Relaxed structures: SnGeSSe3

Sheets with different numbers of (100) layers were taken from layered SnGeSSe3, stacked as in the bulk. Indices refer to the conventional cell of the ordered crystal (Cm). Each sheet stands free in vacuum, and its atoms and in-plane lattice relaxed.

A sheet of SnGeSSe3 (Cm), 1 layer, relaxed in PBE+D3(BJ):
6
Lattice="6.3617 0 0 0 3.6753 0 0 0 16.1116" pbc="T T F"
Se 2.033 0 6.488
Se 5.379 1.838 6.506
Ge 6.343 0 8.049
Sn 3.193 1.838 8.074
S 4.355 0 9.487
Se 0.962 1.838 9.606

A sheet of SnGeSSe3 (Cm), 2 layers, relaxed in PBE+D3(BJ):
12
Lattice="6.3751 0 0 0 3.6846 0 0 0 21.9864" pbc="T T F"
Se 2.05 0 6.497
Se 5.404 1.842 6.514
Ge 6.366 0 8.055
Sn 3.213 1.842 8.076
S 4.369 0 9.483
Se 0.977 1.842 9.613
Se 2.206 0 12.375
Se 5.208 1.842 12.367
Sn 0.005 0 13.934
Ge 3.167 1.842 13.929
S 1.167 1.842 15.346
Se 4.149 0 15.479

A sheet of SnGeSSe3 (Cm), 4 layers, relaxed in PBE+D3(BJ):
24
Lattice="6.3788 0 0 0 3.6875 0 0 0 33.736" pbc="T T F"
Se 2.052 0 6.481
Se 5.406 1.844 6.497
Ge 6.37 0 8.037
Sn 3.215 1.844 8.061
S 4.375 0 9.467
Se 0.977 1.844 9.594
Se 2.218 0 12.375
Se 5.224 1.844 12.368
Sn 0.019 0 13.932
Ge 3.179 1.844 13.926
S 1.179 1.844 15.339
Se 4.165 0 15.479
Se 2.03 0 18.256
Se 5.41 1.844 18.267
Ge 6.368 0 19.82
Sn 3.208 1.844 19.818
S 4.364 0 21.228
Se 0.979 1.844 21.371
Se 2.221 0 24.142
Se 5.221 1.844 24.13
Sn 0.018 0 25.696
Ge 3.181 1.844 25.695
S 1.179 1.844 27.109
Se 4.168 0 27.243
